Relaxed structures: MnMoP2

Films of MnMoP2 with (11-20) faces were cut to different thicknesses. Each has the bulk's composition, and bare surfaces. Indices refer to the conventional cell of the ordered crystal (P63/mmc). The in-plane lattice was held at the bulk's, and all atoms relaxed.

The (11-20) surface of MnMoP2 (P63/mmc), 4.8 Å film, spin-polarized, relaxed in PBEsol:
24
Lattice="11.7702 0 0 0 5.5488 0 0 0 16.2036" pbc="T T F"
P 7.213 0.889 6.364
P 10.442 0.889 6.364
P 1.328 4.66 6.364
P 4.557 4.66 6.364
Mn 0 2.774 6.672
Mn 5.885 2.774 6.672
Mo 8.828 2.608 6.901
Mo 2.943 2.941 6.901
Mn 0 0 8.102
Mn 5.885 0 8.102
Mo 8.828 0.037 8.102
P 1.3 1.723 8.102
P 4.585 1.723 8.102
P 7.185 3.825 8.102
P 10.47 3.825 8.102
Mo 2.943 5.512 8.102
Mo 8.828 2.608 9.303
Mo 2.943 2.941 9.303
Mn 0 2.774 9.532
Mn 5.885 2.774 9.532
P 7.213 0.889 9.84
P 10.442 0.889 9.84
P 1.328 4.66 9.84
P 4.557 4.66 9.84

The (11-20) surface of MnMoP2 (P63/mmc), 4.8 Å film, spin-polarized, relaxed in r2SCAN (doubtful):
24
Lattice="12.037 0 0 0 5.6415 0 0 0 16.2036" pbc="T T F"
P 7.476 0.896 6.299
P 10.58 0.896 6.299
P 1.457 4.746 6.299
P 4.561 4.746 6.299
Mn 0 2.821 6.504
Mn 6.018 2.821 6.504
Mo 9.028 2.673 6.896
Mo 3.009 2.969 6.896
Mn 0 0 8.102
Mn 6.018 0 8.102
Mo 9.028 0.021 8.102
P 1.344 1.764 8.102
P 4.674 1.764 8.102
P 7.363 3.878 8.102
P 10.693 3.878 8.102
Mo 3.009 5.621 8.102
Mo 9.028 2.673 9.308
Mo 3.009 2.969 9.308
Mn 0 2.821 9.7
Mn 6.018 2.821 9.7
P 7.476 0.896 9.904
P 10.58 0.896 9.904
P 1.457 4.746 9.904
P 4.561 4.746 9.904

The (11-20) surface of MnMoP2 (P63/mmc), 6.4 Å film, spin-polarized, relaxed in PBEsol:
32
Lattice="11.7702 0 0 0 5.5488 0 0 0 17.8053" pbc="T T F"
P 7.124 1.131 6.34
P 10.531 1.131 6.34
P 1.239 4.418 6.34
P 4.646 4.418 6.34
Mo 8.828 2.701 6.81
Mo 2.943 2.848 6.81
Mn 0 2.774 7.102
Mn 5.885 2.774 7.102
Mn 0 0 7.88
Mn 5.885 0 7.88
Mo 8.828 0.124 7.978
Mo 2.943 5.425 7.978
P 1.408 1.72 8.265
P 4.477 1.72 8.265
P 7.293 3.829 8.265
P 10.362 3.829 8.265
P 7.293 1.055 9.541
P 10.362 1.055 9.541
P 1.408 4.494 9.541
P 4.477 4.494 9.541
Mo 2.943 2.651 9.828
Mo 8.828 2.898 9.828
Mn 0 2.774 9.926
Mn 5.885 2.774 9.926
Mn 0 0 10.703
Mn 5.885 0 10.703
Mo 2.943 0.074 10.996
Mo 8.828 5.475 10.996
P 1.239 1.643 11.465
P 4.646 1.643 11.465
P 7.124 3.905 11.465
P 10.531 3.905 11.465

The (11-20) surface of MnMoP2 (P63/mmc), 8.0 Å film, spin-polarized, relaxed in PBEsol (doubtful):
40
Lattice="11.7702 0 0 0 5.5488 0 0 0 19.4071" pbc="T T F"
P 7.187 1.083 6.362
P 10.468 1.083 6.362
P 1.302 4.466 6.362
P 4.583 4.466 6.362
Mo 8.828 2.699 6.714
Mo 2.943 2.85 6.714
Mn 0 2.774 6.985
Mn 5.885 2.774 6.985
Mn 0 0 7.83
Mn 5.885 0 7.83
Mo 8.828 0.106 8.147
Mo 2.943 5.443 8.147
P 1.405 1.75 8.18
P 4.48 1.75 8.18
P 7.29 3.799 8.18
P 10.365 3.799 8.18
P 7.131 0.891 9.704
P 10.525 0.891 9.704
Mo 8.828 2.748 9.704
Mn 0 2.774 9.704
Mo 2.943 2.8 9.704
Mn 5.885 2.774 9.704
P 1.246 4.657 9.704
P 4.64 4.657 9.704
P 1.405 1.75 11.227
P 4.48 1.75 11.227
P 7.29 3.799 11.227
P 10.365 3.799 11.227
Mo 8.828 0.106 11.26
Mo 2.943 5.443 11.26
Mn 0 0 11.577
Mn 5.885 0 11.577
Mn 0 2.774 12.422
Mn 5.885 2.774 12.422
Mo 8.828 2.699 12.693
Mo 2.943 2.85 12.693
P 7.187 1.083 13.045
P 10.468 1.083 13.045
P 1.302 4.466 13.045
P 4.583 4.466 13.045
